Relaxed structures: InGaO3

Films of InGaO3 with (11-20) faces were cut to different thicknesses. Each has the bulk's composition, and bare surfaces. The in-plane lattice was held at the bulk's, and all atoms relaxed.

The (11-20) surface of InGaO3 (R3c), 5.3 Å film, relaxed in PBEsol (Quantum ESPRESSO):
20
Lattice="7.6138 -0.0017 0 -0.3516 5.4958 0 0 0 17.7723" pbc="T T F"
O 0.923 3.037 6.717
O 6.811 0.687 6.8
O 4.379 4.618 6.883
In 6.549 4.093 7.236
Ga 0.675 1.44 7.669
In 2.495 4.218 7.663
Ga 5.076 0.792 7.813
O 3.153 0.974 8.077
O 5.669 2.556 8.408
O 0.582 5.056 8.385
O 0.758 2.308 9.388
O 5.493 5.303 9.364
O 2.977 3.722 9.695
Ga 4.9 3.54 9.959
In 2.67 1.47 10.109
Ga 0.499 4.188 10.104
In 6.725 1.345 10.536
O 4.555 1.87 10.89
O 6.635 3.435 10.972
O 1.099 0.289 11.055

The (11-20) surface of InGaO3 (R3c), 7.9 Å film, relaxed in PBEsol (Quantum ESPRESSO):
30
Lattice="7.6138 -0.0017 0 -0.3516 5.4958 0 0 0 20.4036" pbc="T T F"
O 0.889 3.061 6.736
O 4.291 4.776 6.733
O 7.011 0.597 6.794
In 6.619 4.059 7.412
In 2.431 4.304 7.529
Ga 5.198 0.844 7.567
Ga 0.883 1.39 7.642
O 2.815 1.03 7.902
O 5.533 2.53 8.34
O 0.538 4.899 8.628
O 5.32 5.401 9.201
O 0.664 2.065 9.465
O 2.861 3.619 9.505
In 2.684 1.452 10.019
Ga 0.846 3.929 10.22
Ga 4.653 3.928 10.184
In 6.491 1.451 10.384
O 4.47 2.064 10.939
O 6.668 3.618 10.898
O 1.513 5.402 11.202
O 4.345 4.898 11.775
O 1.726 2.531 12.064
O 6.622 1.029 12.501
Ga 1.391 0.845 12.837
Ga 4.69 1.389 12.762
In 6.238 4.303 12.875
In 2.812 4.059 12.991
O 3.204 0.598 13.61
O 4.696 3.06 13.667
O 0.484 4.777 13.671

The (11-20) surface of InGaO3 (R3c), 10.5 Å film, relaxed in PBEsol (Quantum ESPRESSO):
40
Lattice="7.6138 -0.0017 0 -0.3516 5.4958 0 0 0 23.0349" pbc="T T F"
O 0.915 3.072 6.688
O 4.267 4.748 6.667
O 7.043 0.533 6.793
In 6.674 4.016 7.432
Ga 5.188 0.783 7.5
In 2.441 4.301 7.548
Ga 0.91 1.397 7.58
O 2.814 1.029 7.896
O 5.549 2.463 8.259
O 0.556 4.864 8.68
O 5.22 5.376 9.201
O 0.66 2.093 9.357
O 2.92 3.66 9.518
In 2.656 1.508 10.018
In 6.456 1.506 10.171
Ga 0.861 3.949 10.298
Ga 4.628 3.961 10.3
O 6.59 3.628 10.858
O 4.467 2.025 11.001
O 1.808 0.03 11.288
O 1.632 2.778 11.747
O 4.292 4.773 12.034
O 6.766 0.88 12.177
Ga 1.037 1.201 12.736
Ga 4.803 1.213 12.735
In 6.28 4.254 12.864
In 2.48 4.256 13.017
O 3.095 0.912 13.517
O 0.484 4.841 13.678
O 5.396 2.628 13.834
O 0.731 2.116 14.355
O 5.374 5.211 14.776
O 2.639 3.777 15.138
In 2.616 1.553 15.487
Ga 5.012 3.531 15.535
Ga 0.734 4.144 15.455
In 6.85 1.268 15.603
O 6.867 3.281 16.242
O 1.09 0.324 16.347
O 4.443 2 16.368
